Relaxed structures: CaSnO3

A uniaxial stress strained CaSnO3 along [100]. Positive strain is tensile. Indices refer to the conventional cell of the ordered crystal (Cmcm). The atoms and the rest of the lattice relaxed, so that the only stress is the imposed one.

CaSnO3 (Cmcm), -2% uniaxial strain along [100], relaxed in r2SCAN:
{"group": "Cmcm", "cell": {"a": 3.062, "b": 10.403, "c": 7.545}, "sites": [["Ca", "4c", 0, 0.2563, 0.75], ["O", "4c", 0, 0.0778, 0.25], ["O", "8f", 0, 0.3694, 0.0566], ["Sn", "4a", 0, 0, 0]]}

CaSnO3 (Cmcm), -2% uniaxial strain along [100], relaxed in PBEsol:
{"group": "Cmcm", "cell": {"a": 3.062, "b": 10.379, "c": 7.537}, "sites": [["Ca", "4c", 0, 0.2561, 0.75], ["O", "4c", 0, 0.0797, 0.25], ["O", "8f", 0, 0.3682, 0.057], ["Sn", "4a", 0, 0, 0]]}

CaSnO3 (Cmcm), -2% uniaxial strain along [100], relaxed in r2SCAN+D3(BJ)-ATM:
{"group": "Cmcm", "cell": {"a": 3.054, "b": 10.369, "c": 7.529}, "sites": [["Ca", "4c", 0, 0.256, 0.75], ["O", "4c", 0, 0.0779, 0.25], ["O", "8f", 0, 0.3691, 0.0567], ["Sn", "4a", 0, 0, 0]]}

CaSnO3 (Cmcm), -1% uniaxial strain along [100], relaxed in r2SCAN:
{"group": "Cmcm", "cell": {"a": 3.093, "b": 10.376, "c": 7.54}, "sites": [["Ca", "4c", 0, 0.2567, 0.75], ["O", "4c", 0, 0.078, 0.25], ["O", "8f", 0, 0.3697, 0.0562], ["Sn", "4a", 0, 0, 0]]}

CaSnO3 (Cmcm), -1% uniaxial strain along [100], relaxed in PBEsol:
{"group": "Cmcm", "cell": {"a": 3.093, "b": 10.352, "c": 7.532}, "sites": [["Ca", "4c", 0, 0.2565, 0.75], ["O", "4c", 0, 0.0799, 0.25], ["O", "8f", 0, 0.3685, 0.0565], ["Sn", "4a", 0, 0, 0]]}

CaSnO3 (Cmcm), -1% uniaxial strain along [100], relaxed in r2SCAN+D3(BJ)-ATM:
{"group": "Cmcm", "cell": {"a": 3.086, "b": 10.341, "c": 7.523}, "sites": [["Ca", "4c", 0, 0.2564, 0.75], ["O", "4c", 0, 0.0781, 0.25], ["O", "8f", 0, 0.3693, 0.0564], ["Sn", "4a", 0, 0, 0]]}

CaSnO3 (Cmcm), +1% uniaxial strain along [100], relaxed in r2SCAN:
{"group": "Cmcm", "cell": {"a": 3.155, "b": 10.325, "c": 7.529}, "sites": [["Ca", "4c", 0, 0.2576, 0.75], ["O", "4c", 0, 0.0783, 0.25], ["O", "8f", 0, 0.3701, 0.0553], ["Sn", "4a", 0, 0, 0]]}

CaSnO3 (Cmcm), +1% uniaxial strain along [100], relaxed in PBEsol:
{"group": "Cmcm", "cell": {"a": 3.155, "b": 10.301, "c": 7.52}, "sites": [["Ca", "4c", 0, 0.2574, 0.75], ["O", "4c", 0, 0.0803, 0.25], ["O", "8f", 0, 0.3689, 0.0556], ["Sn", "4a", 0, 0, 0]]}

CaSnO3 (Cmcm), +1% uniaxial strain along [100], relaxed in r2SCAN+D3(BJ)-ATM:
{"group": "Cmcm", "cell": {"a": 3.148, "b": 10.289, "c": 7.512}, "sites": [["Ca", "4c", 0, 0.2572, 0.75], ["O", "4c", 0, 0.0784, 0.25], ["O", "8f", 0, 0.3697, 0.0555], ["Sn", "4a", 0, 0, 0]]}

CaSnO3 (Cmcm), +2% uniaxial strain along [100], relaxed in r2SCAN:
{"group": "Cmcm", "cell": {"a": 3.186, "b": 10.302, "c": 7.523}, "sites": [["Ca", "4c", 0, 0.2581, 0.75], ["O", "4c", 0, 0.0784, 0.25], ["O", "8f", 0, 0.3702, 0.0548], ["Sn", "4a", 0, 0, 0]]}

CaSnO3 (Cmcm), +2% uniaxial strain along [100], relaxed in PBEsol:
{"group": "Cmcm", "cell": {"a": 3.187, "b": 10.277, "c": 7.514}, "sites": [["Ca", "4c", 0, 0.2579, 0.75], ["O", "4c", 0, 0.0804, 0.25], ["O", "8f", 0, 0.3691, 0.0551], ["Sn", "4a", 0, 0, 0]]}

CaSnO3 (Cmcm), +2% uniaxial strain along [100], relaxed in r2SCAN+D3(BJ)-ATM:
{"group": "Cmcm", "cell": {"a": 3.179, "b": 10.264, "c": 7.506}, "sites": [["Ca", "4c", 0, 0.2577, 0.75], ["O", "4c", 0, 0.0785, 0.25], ["O", "8f", 0, 0.3699, 0.055], ["Sn", "4a", 0, 0, 0]]}

CaSnO3 (Cmcm), +2% uniaxial strain along [100], other dimensions held, relaxed in r2SCAN:
{"group": "Cmcm", "cell": {"a": 3.186, "b": 10.35, "c": 7.534}, "sites": [["Ca", "4c", 0, 0.2584, 0.75], ["O", "4c", 0, 0.0784, 0.25], ["O", "8f", 0, 0.3706, 0.0547], ["Sn", "4a", 0, 0, 0]]}

CaSnO3 (Cmcm), +2% uniaxial strain along [100], other dimensions held, relaxed in PBEsol:
{"group": "Cmcm", "cell": {"a": 3.187, "b": 10.326, "c": 7.526}, "sites": [["Ca", "4c", 0, 0.2583, 0.75], ["O", "4c", 0, 0.0804, 0.25], ["O", "8f", 0, 0.3694, 0.055], ["Sn", "4a", 0, 0, 0]]}

CaSnO3 (Cmcm), +2% uniaxial strain along [100], other dimensions held, relaxed in r2SCAN+D3(BJ)-ATM:
{"group": "Cmcm", "cell": {"a": 3.179, "b": 10.315, "c": 7.518}, "sites": [["Ca", "4c", 0, 0.258, 0.75], ["O", "4c", 0, 0.0785, 0.25], ["O", "8f", 0, 0.3703, 0.055], ["Sn", "4a", 0, 0, 0]]}
